Crystal record: Sn2NCl (P-4m2)

Sn2NCl was built from Pt2NBr (P-4m2; itself made from PtS by substitution) by replacing Br by Cl, then replacing Pt by Sn.

The geometry is from PBEsol (VASP, 520 eV cutoff) under symmetry constraints. Values from the machine-learned potential PET-OMat-S follow a separate relaxation.

Computing times, on virtual CPUs of a shared server
Method | k-points | One run
PBEsol (VASP) | 12×12×6 | 99 s on 1 CPU
r2SCAN (VASP) | 12×12×6 | 6.3 min on 1 CPU
PET-OMat-S | n/a | under 1 s on 1 CPU
One run is the wall time to compute the 4-atom cell from scratch, at fixed geometry with those k-points, plus any analysis of its bands, orbitals and charges, which differs between methods.

A machine-learned potential finds that this structure, once disturbed, distorts and gains at least 83 meV per atom. The density of states is a broadened average over interpolated bands, and can be 20% or more from the value at the Fermi level itself. The Fermi velocity is from interpolated bands, which at times puts it 10 to 20% too low.

data_Sn2NCl
_symmetry_space_group_name_H-M 'P-4m2'
_symmetry_Int_Tables_number 115
_cell_length_a 3.334
_cell_length_b 3.334
_cell_length_c 7.573
_cell_angle_alpha 90
_cell_angle_beta 90
_cell_angle_gamma 90
loop_
_atom_site_label
_atom_site_fract_x
_atom_site_fract_y
_atom_site_fract_z
N1 0 0 0
Cl1 0 0 0.5
Sn1 0.5 0 0.1869

At 0 K, PBEsol finds it unstable, with imaginary vibration at the zone centre (down to 47i cm⁻¹).

Property | PBEsol | PET-OMat-S
Formation energy (eV/atom) | −0.112 | −0.119
Volume per atom (Å³) | 21.04 | 22.19
Density of states at E_F (states/eV per atom) | 0.29 | n/a
Highest phonon at Γ (cm⁻¹) | 437 | 401
Mean Fermi velocity (10⁵ m/s) | 4.2 | n/a

It has no band gap in PBEsol. Local-orbital LDA in the program SIESTA disagrees on the formation energy, giving −0.395 eV/atom.